Mg2SnHg2S5 (R3m)

Mg2SnHg2S5 was derived from Cd2SnHg2Te5 (R3m; itself made from CdTe by substitution) by replacing Cd by Mg, then replacing Te by S.

How was it computed?
We optimised the atoms and lattice with plane-wave r2SCAN in VASP, keeping the symmetry. For comparison we relaxed it with PBEsol (VASP) and the machine-learned potential MACE-MPA-0.

Computing times, on virtual CPUs of a shared Intel Xeon server
Method | k-points | One run
r2SCAN (VASP) | 9×9×9 | 2.7 min on 6 CPUs
PBEsol (VASP) | 9×9×9 | 3.3 min on 2 CPUs
OFR2 (VASP) | 9×9×9 | 2.1 min on 4 CPUs
HSE06 (VASP) | 8×8×8 | 1.9 h on 16 CPUs
MACE-MPA-0 | n/a | under 1 s on 1 CPU
One run is the wall time to compute the 10-atom cell from scratch, at fixed geometry with those k-points, plus any analysis of its bands, orbitals and charges, which differs between methods. HSE06 (VASP) takes its exact exchange from every second k-point along each axis.

A machine-learned potential finds that this structure, once disturbed, distorts and gains at least 47 meV per atom. The formation energy's elemental references include the S8 molecule. The density of states is a broadened average over interpolated bands, and can be 20% or more from the value at the Fermi level itself.

What does the calculation predict?
Property | r2SCAN | PBEsol | MACE-MPA-0
Formation energy (eV/atom) | −0.741 | −0.683 | −0.608
Volume per atom (Å³) | 20.37 | 19.88 | 20.85
Density of states at E_F (states/eV per atom) | 0.15 | 0.15 | n/a

It has no band gap in r2SCAN. It has none in HSE06 either.

What is known of its stability?
At 0 K, MACE-MPA-0 finds it unstable, with imaginary vibration at the zone centre (down to 71i cm⁻¹).

Where are the atoms?
The crystal is trigonal (R3m). Its primitive cell in fractional coordinates:
a, b, c = 3.846, 3.846, 16.056 Å; α, β, γ = 96.88°, 96.88°, 60°
Mg 0.9991 0.9991 0.9973
Mg 0.6042 0.6042 0.8127
Sn 0.2019 0.2019 0.6057
S 0.3006 0.3006 0.9018
S 0.9068 0.9068 0.7203
S 0.5006 0.5006 0.5019
S 0.098 0.098 0.294
S 0.6947 0.6947 0.084
Hg 0.7972 0.7972 0.3916
Hg 0.3969 0.3969 0.1906